Relaxed structures: V4Rh

In V4Rh, every Rh atom was replaced by Ni, Ir or Pt. Each began in the structure of V4Rh, and the atoms and the lattice relaxed within its symmetry.

V4Rh (C2/m), relaxed in BEEF-vdW (VASP):
{"group": "C2/m", "cell": {"a": 12.123, "b": 4.199, "c": 2.678, "beta": 97.25}, "sites": [["Rh", "2a", 0, 0, 0], ["V", "4i", 0.1009, 0.5, 0.418], ["V", "4i", 0.205, 0, 0.8041]]}

V4Rh (C2/m), relaxed in r2SCAN+rVV10 (our DFT code):
{"group": "C2/m", "cell": {"a": 11.968, "b": 4.151, "c": 2.662, "beta": 97.24}, "sites": [["Rh", "2a", 0, 0, 0], ["V", "4i", 0.1005, 0.5, 0.416], ["V", "4i", 0.2048, 0, 0.8039]]}

V4Rh (C2/m), relaxed in HSE06 (our DFT code):
{"group": "C2/m", "cell": {"a": 11.924, "b": 4.099, "c": 2.688, "beta": 97.27}, "sites": [["Rh", "2a", 0, 0, 0], ["V", "4i", 0.1008, 0.5, 0.4141], ["V", "4i", 0.2058, 0, 0.8036]]}

V4Ni (C2/m), relaxed in PBEsol (our DFT code):
{"group": "C2/m", "cell": {"a": 11.947, "b": 4.231, "c": 2.454, "beta": 96.91}, "sites": [["Ni", "2a", 0, 0, 0], ["V", "4i", 0.0982, 0.5, 0.4236], ["V", "4i", 0.2031, 0, 0.8076]]}

V4Ni (C2/m), relaxed in r2SCAN+rVV10 (our DFT code):
{"group": "C2/m", "cell": {"a": 11.957, "b": 4.266, "c": 2.461, "beta": 96.84}, "sites": [["Ni", "2a", 0, 0, 0], ["V", "4i", 0.0981, 0.5, 0.422], ["V", "4i", 0.2031, 0, 0.8062]]}

V4Ni (C2/m), relaxed in HSE06 (our DFT code):
{"group": "C2/m", "cell": {"a": 11.894, "b": 4.323, "c": 2.434, "beta": 96.43}, "sites": [["Ni", "2a", 0, 0, 0], ["V", "4i", 0.0982, 0.5, 0.4186], ["V", "4i", 0.2044, 0, 0.8058]]}

V4Ir (C2/m), relaxed in PBEsol (our DFT code):
{"group": "C2/m", "cell": {"a": 11.982, "b": 4.139, "c": 2.655, "beta": 97.42}, "sites": [["Ir", "2a", 0, 0, 0], ["V", "4i", 0.1006, 0.5, 0.4207], ["V", "4i", 0.204, 0, 0.8039]]}

V4Ir (C2/m), relaxed in r2SCAN+rVV10 (our DFT code):
{"group": "C2/m", "cell": {"a": 12.006, "b": 4.144, "c": 2.677, "beta": 97.53}, "sites": [["Ir", "2a", 0, 0, 0], ["V", "4i", 0.1005, 0.5, 0.4175], ["V", "4i", 0.2038, 0, 0.8031]]}

V4Ir (C2/m), relaxed in HSE06 (our DFT code):
{"group": "C2/m", "cell": {"a": 11.945, "b": 4.106, "c": 2.697, "beta": 97.58}, "sites": [["Ir", "2a", 0, 0, 0], ["V", "4i", 0.1006, 0.5, 0.4154], ["V", "4i", 0.2043, 0, 0.8032]]}

V4Pt (C2/m), relaxed in PBEsol (our DFT code):
{"group": "C2/m", "cell": {"a": 12.091, "b": 4.219, "c": 2.615, "beta": 96.52}, "sites": [["Pt", "2a", 0, 0, 0], ["V", "4i", 0.1021, 0.5, 0.4402], ["V", "4i", 0.2077, 0, 0.8046]]}

V4Pt (C2/m), relaxed in BEEF-vdW (VASP):
{"group": "C2/m", "cell": {"a": 12.267, "b": 4.275, "c": 2.65, "beta": 96.53}, "sites": [["Pt", "2a", 0, 0, 0], ["V", "4i", 0.1024, 0.5, 0.4396], ["V", "4i", 0.2078, 0, 0.8039]]}

V4Pt (C2/m), relaxed in r2SCAN+rVV10 (our DFT code):
{"group": "C2/m", "cell": {"a": 12.105, "b": 4.24, "c": 2.629, "beta": 96.58}, "sites": [["Pt", "2a", 0, 0, 0], ["V", "4i", 0.1019, 0.5, 0.4355], ["V", "4i", 0.2076, 0, 0.8021]]}

V4Pt (C2/m), relaxed in HSE06 (our DFT code):
{"group": "C2/m", "cell": {"a": 12.01, "b": 4.237, "c": 2.638, "beta": 96.34}, "sites": [["Pt", "2a", 0, 0, 0], ["V", "4i", 0.1023, 0.5, 0.4317], ["V", "4i", 0.2097, 0, 0.7985]]}

V4Ni (C2/m), held on the lattice of V4Rh, relaxed in r2SCAN (our DFT code):
{"group": "C2/m", "cell": {"a": 11.996, "b": 4.161, "c": 2.67, "beta": 97.23}, "sites": [["Ni", "2a", 0, 0, 0], ["V", "4i", 0.0986, 0.5, 0.4155], ["V", "4i", 0.2055, 0, 0.807]]}

V4Ni (C2/m), held on the lattice of V4Rh, relaxed in PBEsol (our DFT code):
{"group": "C2/m", "cell": {"a": 11.945, "b": 4.143, "c": 2.641, "beta": 97.22}, "sites": [["Ni", "2a", 0, 0, 0], ["V", "4i", 0.0988, 0.5, 0.4186], ["V", "4i", 0.2054, 0, 0.8082]]}

V4Ni (C2/m), held on the lattice of V4Rh, relaxed in r2SCAN+rVV10 (our DFT code):
{"group": "C2/m", "cell": {"a": 11.967, "b": 4.151, "c": 2.662, "beta": 97.23}, "sites": [["Ni", "2a", 0, 0, 0], ["V", "4i", 0.0985, 0.5, 0.4156], ["V", "4i", 0.2053, 0, 0.8069]]}

V4Ni (C2/m), held on the lattice of V4Rh, relaxed in HSE06 (our DFT code):
{"group": "C2/m", "cell": {"a": 11.924, "b": 4.099, "c": 2.688, "beta": 97.26}, "sites": [["Ni", "2a", 0, 0, 0], ["V", "4i", 0.0988, 0.5, 0.4131], ["V", "4i", 0.2075, 0, 0.8068]]}
